Relaxed structures: SmBi2O4Br

One point defect at a time was put into SmBi2O4Br: Br vacancy; H interstitial. The perfect cell has 32 atoms. Its lattice was held, and the atoms relaxed.

A neutral Br vacancy in SmBi2O4Br (P4/mmm), 32-atom cell, spin-polarized, relaxed in PBEsol:
{"group": "I4/mmm", "cell": {"a": 7.783, "c": 18.323}, "sites": [["Bi", "16m", 0.2479, 0.2479, 0.3874], ["Br", "2b", 0, 0, 0.5], ["Br", "4c", 0, 0.5, 0], ["O", "16n", 0, 0.2489, 0.3284], ["O", "16n", 0, 0.2499, 0.1708], ["Sm", "4d", 0, 0.5, 0.25], ["Sm", "4e", 0, 0, 0.2484]]}

A neutral Br vacancy in SmBi2O4Br (P4/mmm), 32-atom cell, spin-polarized, relaxed in r2SCAN:
{"group": "I4/mmm", "cell": {"a": 7.824, "c": 18.643}, "sites": [["Bi", "16m", 0.248, 0.248, 0.3851], ["Br", "2b", 0, 0, 0.5], ["Br", "4c", 0, 0.5, 0], ["O", "16n", 0, 0.2493, 0.3283], ["O", "16n", 0, 0.2503, 0.1714], ["Sm", "4d", 0, 0.5, 0.25], ["Sm", "4e", 0, 0, 0.2486]]}

A neutral H interstitial in SmBi2O4Br (P4/mmm), 32-atom cell, spin-polarized, relaxed in PBEsol:
33
Lattice="0 7.7825 0 -7.7825 0 0 3.8913 -3.8913 9.1615" pbc="T T T"
O -1.964 3.891 1.327
O -5.848 0 1.383
O -1.962 0 1.363
O -3.956 1.975 1.393
O 0.043 1.989 1.416
O -3.956 5.808 1.393
O 0.043 5.794 1.416
O -5.965 3.891 1.615
H -6.904 3.891 1.93
Bi -1.938 1.96 2.444
Bi -1.938 5.823 2.444
Bi -5.79 1.796 2.577
Bi -5.79 5.987 2.577
Br -3.882 0 4.512
Br -0.052 0 4.502
Br -3.9 3.891 4.517
Br -0.04 3.891 4.5
Bi 1.894 -1.972 6.537
Bi 1.894 1.972 6.537
Bi -1.978 -1.956 6.577
Bi -1.978 1.956 6.577
O -3.947 -1.956 7.633
O 1.878 0 7.601
O -3.947 1.956 7.633
O 1.911 3.891 7.642
O -0.028 -1.952 7.653
O -1.985 0 7.694
O -0.028 1.952 7.653
O -1.979 3.891 7.666
Sm 3.783 0 8.952
Sm -0.017 0 9.065
Sm -0.011 3.891 9.083
Sm 3.86 3.891 9.097
